Relaxed structures: ZrCuSi2

Films of ZrCuSi2 with (100) faces were cut to different thicknesses. Each has the bulk's composition, and bare surfaces. Indices refer to the conventional cell of the ordered crystal (P4/nmm). The in-plane lattice was held at the bulk's, and all atoms relaxed.

The (100) surface of ZrCuSi2 (P4/nmm), 7.4 Å film, relaxed in PBEsol (GPAW):
16
Lattice="3.6798 0 0 0 8.9484 0 0 0 18.5136" pbc="T T F"
Si 1.84 7.776 6.408
Cu 0 0.132 6.602
Zr 1.84 2.287 6.597
Si 0 4.31 6.663
Zr 0 6.574 8.175
Si 1.84 4.426 8.304
Cu 1.84 0.069 8.414
Si 0 1.702 8.428
Si 1.84 7.247 10.086
Cu 0 8.879 10.099
Si 0 4.523 10.209
Zr 1.84 2.374 10.338
Si 1.84 4.638 11.851
Zr 0 6.662 11.916
Cu 1.84 8.816 11.911
Si 0 1.173 12.105
